Computed properties of Ir4Pt2NiRhAl4 (I4mm)

Ir4Pt2NiRhAl4 was modelled from Co2PtNiAl2 (P4mm; itself made from CoAl by substitution) by replacing Co by Ir, then replacing 50% of the Ni by Rh in an ordered pattern.

Method
Our DFT code relaxed the cell in r2SCAN, with our DFT code's soft PAW datasets, plane waves to 500 eV, Gaussian smearing of 0.1 eV. A copy was also relaxed with the hybrid HSE06 (our DFT code), PBEsol (our DFT code) and the machine-learned potential PET-OMat-S.

Computing times, on virtual CPUs of a shared AMD EPYC server
Method | k-points | One run
r2SCAN (our DFT code) | 7×7×7 | 98 s on 1 CPU
r2SCAN (VASP) | 7×7×7 | not given
PBEsol (our DFT code) | 7×7×7 | 79 s on 1 CPU
r2SCAN (our DFT code, second run) | 7×7×7 | 60 s on 1 CPU
HSE06 (our DFT code) | 7×7×7 | 59 s on 12 CPUs
PET-OMat-S | n/a | under 1 s on 1 CPU
One run is the wall time to compute the 12-atom cell from scratch, at fixed geometry with those k-points, plus any analysis of its bands, orbitals and charges, which differs between methods.

The properties listed below are for a state with no moment on Ni. HSE06 tends to make a metal's bands too wide and its moments too large, so a GGA is often nearer to measurement. The density of states is a broadened average over interpolated bands, and can be 20% or more from the value at the Fermi level itself.

Structure
Tetragonal, I4mm (No. 107), with a = 4.095 Å, c = 19.528 Å
Al 4b (0, 1/2, 0.4952), 4b (0, 1/2, 0.3351)
Ir 2a (0, 0, 0.4157), 2a (0, 0, 0.9144), 2a (0, 0, 0.0717), 2a (0, 0, 0.5704)
Rh 2a (0, 0, 0.2652)
Ni 2a (0, 0, 0.7616)
Pt 4b (0, 1/2, 0.1703)

Stability
At 0 K, PBEsol finds no imaginary vibration at the zone centre. Its r2SCAN energy of mixing from Ir2PtNiAl2 and Ir2PtRhAl2 in the P4mm structure is +18 meV/atom.

Properties
Property | r2SCAN | HSE06 | PBEsol | PET-OMat-S
Formation energy (eV/atom) | −0.599 | −0.686 | −0.534 | −0.568
Volume per atom (Å³) | 13.64 | 13.53 | 13.53 | 13.97
Bulk modulus (GPa) | n/a | 245 | 246 | 218
Density of states within 0.4 eV of E_F (states/eV per atom) | 0.80 | 0.54 | 0.86 | n/a
Shear modulus (GPa) | n/a | 96 | 94 | 87
Debye temperature from elasticity (K) | n/a | 359 | 355 | 344

It has no band gap in r2SCAN, and the states at the Fermi level are mainly Ir d, Pt d and Ni d. It has none in HSE06 either.